Relaxed structures from a DFT study of Na on Zr's site in ZrO2 (P21/c)

They can include metastable forms and reference structures, such as a clean host or a free molecule. Learned potentials proposed many of the starting structures, and made any amorphous part.

A periodic cell (NaO48Zr23, charge -2, net moment 1 μB), relaxed in DD-RSH-CAM:
72
Lattice="6.0144 -5.2253 -5.2696 6.0144 5.2253 -5.2696 3.4302 0 10.5104" pbc="T T T"
O 8.505 0.871 -7.1
Zr 10.293 -0.213 -6.855
Zr 7.318 2.415 -6.373
Zr 7.375 -2.859 -6.316
O 9.077 -1.679 -6.096
O 10.97 1.235 -5.369
O 6.165 3.853 -5.265
O 6.216 -1.263 -5.133
O 11.412 -1.271 -5.14
O 8.136 -3.376 -4.524
O 8.101 1.766 -4.455
Zr 9.9 2.709 -4.257
Zr 9.776 -2.387 -4.206
Zr 6.91 0.213 -3.744
Zr 12.092 0.19 -3.728
O 8.655 -0.838 -3.437
O 5.362 1.292 -2.785
O 10.529 1.336 -2.771
O 5.214 -3.79 -2.647
O 5.861 -1.331 -2.525
O 10.953 -1.315 -2.488
O 5.696 3.763 -2.471
O 2.558 0.874 -1.846
O 7.68 0.896 -1.843
O 12.826 0.892 -1.849
O 7.721 -4.332 -1.694
Zr 4.261 -0.255 -1.55
Zr 9.383 -0.219 -1.535
Zr 14.583 -0.205 -1.524
Zr 6.513 -2.871 -1.146
Zr 6.468 2.39 -1.119
O 3.065 -1.759 -0.809
O 8.221 -1.72 -0.8
O 8.202 3.498 -0.813
O 4.937 1.252 -0.146
O 10.073 1.278 -0.147
O 5.393 -1.29 0.092
O 10.509 -1.26 0.14
O 7.235 -3.484 0.83
O 7.245 1.717 0.79
O 12.379 1.722 0.763
Zr 8.953 -2.388 1.109
Zr 8.959 2.834 1.08
Na 0.882 0.176 1.533
Zr 6.03 0.234 1.516
Zr 11.204 0.222 1.534
O 2.971 -0.85 1.829
O 7.741 -0.892 1.831
O 12.906 -0.878 1.787
O 7.785 4.328 1.83
O 9.685 -3.903 2.452
O 4.514 1.378 2.508
O 9.626 1.355 2.479
O 4.889 -1.328 2.717
O 10.114 3.881 2.711
O 10.054 -1.344 2.752
O 6.819 0.909 3.397
Zr 8.515 -0.237 3.729
Zr 3.342 -0.146 3.809
Zr 5.634 -2.842 4.161
Zr 5.638 2.413 4.15
O 7.284 -1.683 4.455
O 7.281 3.553 4.458
O 9.104 -3.852 4.993
O 9.228 1.236 5.109
O 4.093 1.298 5.147
O 4.498 -1.251 5.388
O 6.422 1.704 6.021
Zr 8.133 2.862 6.332
Zr 8.153 -2.468 6.359
Zr 5.243 0.221 6.786
O 6.931 -0.928 7.098

A periodic cell (NaO48Zr23, net moment 1 μB), relaxed in DD-RSH-CAM:
72
Lattice="6.0144 -5.2253 -5.2696 6.0144 5.2253 -5.2696 3.4302 0 10.5104" pbc="T T T"
O 8.498 0.837 -7.104
Zr 10.224 -0.228 -6.808
Zr 7.317 2.4 -6.378
O 8.988 -1.86 -5.895
O 10.917 1.261 -5.336
O 6.113 3.78 -5.303
O 6.283 -1.319 -5.146
O 11.399 -1.242 -5.128
O 8.087 1.717 -4.499
Zr 9.765 2.832 -4.154
Zr 4.749 -2.461 -4.145
Zr 9.98 -2.319 -4.127
Zr 6.918 0.207 -3.771
Zr 12.103 0.26 -3.75
O 7.995 -3.357 -3.404
O 8.677 -0.878 -3.425
O 5.365 1.288 -2.796
O 10.549 1.359 -2.75
O 5.252 -3.838 -2.586
O 5.801 -1.312 -2.538
O 10.975 -1.319 -2.518
O 5.636 3.765 -2.443
O 7.984 -3.855 -2.206
O 12.939 0.999 -1.97
O 7.72 0.955 -1.906
O 2.502 0.904 -1.827
Zr 4.192 -0.205 -1.569
Zr 9.378 -0.2 -1.546
Zr 14.581 -0.244 -1.548
Zr 6.489 2.387 -1.159
Zr 6.305 -2.751 -1.089
O 3.036 -1.724 -0.793
O 8.117 -1.643 -0.803
O 8.165 3.627 -0.79
O 4.932 1.284 -0.15
O 10.119 1.277 -0.154
O 5.356 -1.281 0.097
O 10.469 -1.281 0.098
O 7.331 -3.663 0.532
O 12.487 1.628 0.736
O 7.292 1.687 0.717
Zr 8.933 -2.405 0.992
Zr 8.959 2.854 1.067
Na 0.771 -0.037 1.472
Zr 6.11 0.23 1.485
Zr 11.208 0.225 1.504
O 7.73 -0.975 1.832
O 12.827 -0.979 1.897
O 2.758 -0.926 1.93
O 7.739 4.266 1.883
O 9.673 -3.878 2.374
O 4.591 1.358 2.454
O 9.648 1.362 2.454
O 10.048 -1.337 2.702
O 10.104 3.902 2.688
O 5.072 -1.338 2.788
O 6.885 0.945 3.353
Zr 3.53 -0.309 3.675
Zr 8.511 -0.232 3.724
Zr 10.683 -2.78 3.986
Zr 5.66 2.397 4.146
Zr 5.694 -2.861 4.158
O 7.349 -1.682 4.519
O 7.205 3.643 4.528
O 9.293 -3.879 5.004
O 4.099 1.254 5.049
O 9.218 1.189 5.102
O 4.531 -1.294 5.36
O 6.42 1.666 5.995
Zr 8.089 2.837 6.346
Zr 5.216 0.196 6.743
O 6.898 -0.943 7.102
